Monoclinic C4H9PO4S from first principles

C4H9PO4S was built from C4H9NO4S (Pc) by replacing N by P.

The geometry is from HSE06+D3 (VASP, 520 eV cutoff) under symmetry constraints. Values from r2SCAN+D3(BJ) (our DFT code) follow a separate relaxation.

Computing times, on virtual CPUs of a shared AMD EPYC server
Method | k-points | One run
HSE06+D3 (VASP) | 3×4×2 | not given
r2SCAN+D3(BJ) (our DFT code) | 4×5×2 | 2.3 min on 1 CPU
r2SCAN+D4 (our DFT code) | 4×5×2 | 60 s on 1 CPU
HSE03 (our DFT code) | 2×3×1 | 63 s on 1 CPU
One run is the wall time to compute the 38-atom cell from scratch, at fixed geometry with those k-points, plus any analysis of its bands, orbitals and charges, which differs between methods. Semilocal runs correct the energies, forces and stresses of HSE06+D3 (VASP) for a coarse k-mesh, and a single run's time leaves them out.

The formation energy's elemental references include diamond-cubic C, orthorhombic P and the S8 molecule. HSE06+D3 (VASP): In tests on layered crystals, this functional mostly had a layer's own lattice within 1%, but put the layers 2 to 3% too far apart. The HSE06+D3 k-mesh is coarse, which can put its gap about 0.05 eV off.

The crystal is monoclinic, Pc (No. 7), with a = 7.139 Å, b = 5.170 Å, c = 13.224 Å, β = 121.6°. Its sites are H 2a (0.119, 0.656, 0.0098), 2a (0.126, 0.591, 0.4202), 2a (0.637, 0.598, 0.2361), 2a (0.596, 0.365, 0.3209), 2a (0.698, 0.151, 0.1414), 2a (0.004, 0.381, 0.1753), 2a (0.780, 0.158, 0.0008), 2a (0.005, 0.066, 0.6740), 2a (0.377, 0.037, 0.3780); C 2a (0.384, 0.322, 0.4790), 2a (0.228, 0.523, 0.0007), 2a (0.512, 0.498, 0.2455), 2a (0.389, 0.693, 0.2754); P 2a (0.875, 0.158, 0.1241); O 2a (0.279, 0.138, 0.4016), 2a (0.581, 0.635, 0.0264), 2a (0.192, 0.654, 0.2421), 2a (0.500, 0.114, 0.8366); S 2a (0.348, 0.295, 0.1197).

Property | Method and value
Band gap (eV) | HSE06+D3 gives 5.36, r2SCAN+D3(BJ) gives 4.33
Formation energy (eV/atom) | r2SCAN+D3(BJ) gives −0.507
Volume per atom (Å³) | HSE06+D3 gives 10.93, r2SCAN+D3(BJ) gives 10.64
Harmonic-mean electron mass (m_e) | r2SCAN+D3(BJ) gives 3.071

In HSE06+D3 the gap is indirect; the valence edge is mainly S p.